Computed properties of K7NaS4 (P-43m)

K7NaS4 was derived from Na2S (Fm-3m) by replacing 87.5% of the Na by K in an ordered pattern.

We optimised the atoms and lattice with plane-wave PBEsol in VASP, keeping the symmetry. For comparison we relaxed it with the machine-learned potential PET-OMAD-S.

Computing times, on virtual CPUs of a shared Intel Xeon server
Method | k-points | One run
PBEsol (VASP) | 4×4×4 | 1.7 min on 1 CPU
r2SCAN+D4 (VASP) | 4×4×4 | 4.8 min on 1 CPU
PET-OMAD-S | n/a | under 1 s on 1 CPU
One run is the wall time to compute the 12-atom cell from scratch, at fixed geometry with those k-points, plus any analysis of its bands, orbitals and charges, which differs between methods.

The formation energy's elemental references include the S8 molecule. The thermal expansion is from quasi-harmonic theory to first order, for the perfect crystal. Against 85 measured crystals, PBEsol's mean coefficient was typically 8% off in insulators and 12% in metals, mostly too low, and one time in ten a quarter off or more. The phonons were computed in supercells, with k-meshes of their own. The learned potential's expansion is only a rough guide: typically 10% off PBEsol's, and at times a third or more.

The crystal is cubic (P-43m). Its primitive cell in fractional coordinates:
a, b, c = 7.252, 7.252, 7.252 Å; α, β, γ = 90°, 90°, 90°
K 0.75 0.75 0.75
K 0.75 0.25 0.25
K 0.25 0.75 0.25
K 0.25 0.25 0.75
K 0.25 0.25 0.25
K 0.25 0.75 0.75
K 0.75 0.25 0.75
Na 0.75 0.75 0.25
S 0.9935 0.9935 0.0065
S 0.9935 0.5065 0.4935
S 0.5065 0.9935 0.4935
S 0.5065 0.5065 0.0065

Property | PBEsol | PET-OMAD-S
Band gap (eV) | 2.27 | n/a
Formation energy (eV/atom) | −1.056 | n/a
Volume per atom (Å³) | 31.79 | 31.69
Mean linear thermal expansion coefficient at 300 K (10⁻⁶/K) | 28.3 | 29.7

In PBEsol the gap is direct in this ordered cell; the valence edge is mainly S p; the conduction edge is mainly S s and K s.

At 0 K, PBEsol finds no imaginary vibration at the zone centre. Its PBEsol energy of mixing from Na2S and K2S in the Fm-3m structure is +18 meV/atom.